Computed properties of Mg4Au3Pb (R-3m)

This crystal was derived from Mg4Au3In (R-3m) by replacing In by Pb.

Method
Structure relaxed by r2SCAN in the program VASP. Relaxed separately: PBEsol (VASP) and the machine-learned potential PET-OMAD-S.

Computing times, on virtual CPUs of a shared Intel Xeon server
Method | k-points | One run
r2SCAN (VASP) | 9×9×9 | 3.2 min on 2 CPUs
PBEsol (VASP) | 9×9×9 | 2.6 min on 1 CPU
r2SCAN+rVV10 (VASP) | 9×9×9 | 5.4 min on 2 CPUs
mBEEF (VASP) | 9×9×9 | 3.5 min on 2 CPUs
HSE06 (VASP) | 8×8×8 | 21 min on 16 CPUs
PET-OMAD-S | n/a | under 1 s on 1 CPU
One run is the wall time to compute the 8-atom cell from scratch, at fixed geometry with those k-points, plus any analysis of its bands, orbitals and charges, which differs between methods. HSE06 (VASP) takes its exact exchange from every second k-point along each axis.

The density of states is a broadened average over interpolated bands, and can be 20% or more from the value at the Fermi level itself.

Structure
The crystal is trigonal (R-3m). Its primitive cell in POSCAR format:
Mg4Au3Pb
1.0
4.7168 0 0
-2.3584 -4.0849 0
0 2.7232 -7.961
Mg Pb Au
4 1 3
Direct
0.8851 0.7702 0.6553
0.1149 0.2298 0.3447
0.6307 0.2614 0.892
0.3693 0.7386 0.108
0.5 0 0.5
0 0 0
0.7472 0.4944 0.2416
0.2528 0.5056 0.7584

Stability
At 0 K, PBEsol finds no imaginary vibration at the zone centre, though PET-OMAD-S finds it unstable, with imaginary vibration in a supercell of 64 atoms (down to 29i cm⁻¹).

Properties
Formation energy (eV/atom): r2SCAN gives −0.443, PBEsol gives −0.432, PET-OMAD-S gives −0.425
Volume per atom (Å³): r2SCAN gives 19.17, PBEsol gives 18.96, PET-OMAD-S gives 18.98
Bulk modulus (GPa): r2SCAN gives 70, PBEsol gives 72, PET-OMAD-S gives 67
Density of states at E_F (states/eV per atom): r2SCAN gives 0.31, PBEsol gives 0.32
Shear modulus (GPa): r2SCAN gives 21, PBEsol gives 22, PET-OMAD-S gives 16

It has no band gap in r2SCAN. It has none in HSE06 either. Local-orbital BLYP in the program SIESTA disagrees on the volume per atom, giving 21.11 Å³.